Relaxed structures: YGe2TaO8

One point defect at a time was put into YGe2TaO8: Ta-on-Ge antisite (site 1 of 2); Li interstitial. The perfect cell has 24 atoms. Its lattice was held, and the atoms relaxed.

A neutral Ta-on-Ge antisite (site 1 of 2) in YGe2TaO8 (I-4), 24-atom cell, spin-polarized, relaxed in r2SCAN (VASP):
24
Lattice="-2.4378 -2.4378 5.3569 2.4378 2.4378 5.3569 -4.8756 4.8756 0" pbc="T T T"
Ge -0.029 0.025 0.007
O -3.631 4.115 0.925
O -1.221 0.863 1.028
Ta -2.438 0 2.718
Ta 0 2.438 2.689
O -3.951 3.77 3.448
O -0.908 1.019 3.548
O -1.658 -1.176 4.406
O -3.217 1.176 4.406
O -1.587 3.625 4.359
O -3.288 6.126 4.359
Y -4.908 0.035 5.358
Ge -2.409 2.413 5.363
Y -4.843 4.841 5.358
O -3.682 3.198 6.281
O -1.217 1.575 6.385
O -1 -0.935 7.207
O -3.876 0.935 7.207
O -1.138 3.974 7.215
O -3.737 5.777 7.215
Ta -4.876 2.438 7.999
Ge -2.438 4.876 8.02
O -3.362 3.543 8.805
O -1.53 1.419 8.904

A neutral Ta-on-Ge antisite (site 1 of 2) in YGe2TaO8 (I-4), 24-atom cell, spin-polarized, relaxed in PBEsol (VASP):
24
Lattice="-2.4337 -2.4337 5.3258 2.4337 2.4337 5.3258 -4.8674 4.8674 0" pbc="T T T"
O -3.625 4.093 0.935
O -1.217 0.87 1.033
Ta -2.434 0 2.701
Ge -4.867 2.434 2.663
Ta 0 2.434 2.664
O -0.916 1.027 3.531
O -3.95 3.761 3.459
O -1.567 3.607 4.311
O -3.3 6.128 4.311
O -1.649 -1.159 4.375
O -3.218 1.159 4.375
Ge -2.455 -2.408 5.329
Ge -2.412 2.408 5.329
Y -4.833 4.838 5.324
Y -0.035 4.897 5.324
O -3.676 3.208 6.261
O -1.217 1.564 6.359
O -1.015 -0.925 7.136
O -3.853 0.925 7.136
O -1.125 3.96 7.172
O -3.742 5.775 7.172
Ta -4.867 2.434 7.951
O -3.351 3.54 8.785
O -1.518 1.407 8.857

A neutral Li interstitial in YGe2TaO8 (I-4), 24-atom cell, spin-polarized, relaxed in r2SCAN (VASP):
25
Lattice="-2.4378 -2.4378 5.3569 2.4378 2.4378 5.3569 -4.8756 4.8756 0" pbc="T T T"
O -1.265 0.737 0.924
O -3.586 4.089 0.924
Ta -2.344 -0.031 2.639
Ge 0.02 2.375 2.642
Ta -2.508 4.858 2.639
O -0.862 1.11 3.482
O -3.989 3.717 3.482
O -1.652 -1.19 4.344
O -3.189 1.066 4.317
O -1.663 3.76 4.317
O -3.199 6.017 4.344
Ge -2.426 2.413 5.128
Y -4.863 4.851 5.338
O -1.182 1.69 6.208
O -3.67 3.136 6.208
O -1.118 -0.899 7.163
O -3.711 0.867 7.202
O -1.141 3.959 7.202
O -3.734 5.725 7.163
Li -2.426 2.413 7.501
Ge -2.433 4.889 7.999
O -1.552 1.302 8.757
O -3.299 3.524 8.757
Y -2.426 2.413 10.699
Ge -4.863 4.851 10.663

A neutral Li interstitial in YGe2TaO8 (I-4), 24-atom cell, spin-polarized, relaxed in PBEsol (VASP):
25
Lattice="-2.4337 -2.4337 5.3258 2.4337 2.4337 5.3258 -4.8674 4.8674 0" pbc="T T T"
O -1.262 0.753 0.932
O -3.581 4.066 0.932
Ta -2.345 -0.033 2.619
Ge 0.021 2.366 2.626
Ta -2.498 4.851 2.619
O -0.878 1.111 3.477
O -3.965 3.707 3.477
O -1.632 -1.19 4.299
O -3.194 1.053 4.288
O -1.649 3.765 4.288
O -3.211 6.008 4.299
Ge -2.422 2.409 5.093
Y -4.855 4.843 5.303
Y 0.012 4.843 5.314
O -1.17 1.679 6.184
O -3.673 3.139 6.184
O -1.116 -0.907 7.101
O -3.727 5.725 7.101
O -3.707 0.873 7.154
O -1.136 3.945 7.154
Li -2.422 2.409 7.468
Ge -2.431 4.886 7.952
O -1.541 1.299 8.719
O -3.303 3.519 8.719
Ge -4.855 4.843 10.598
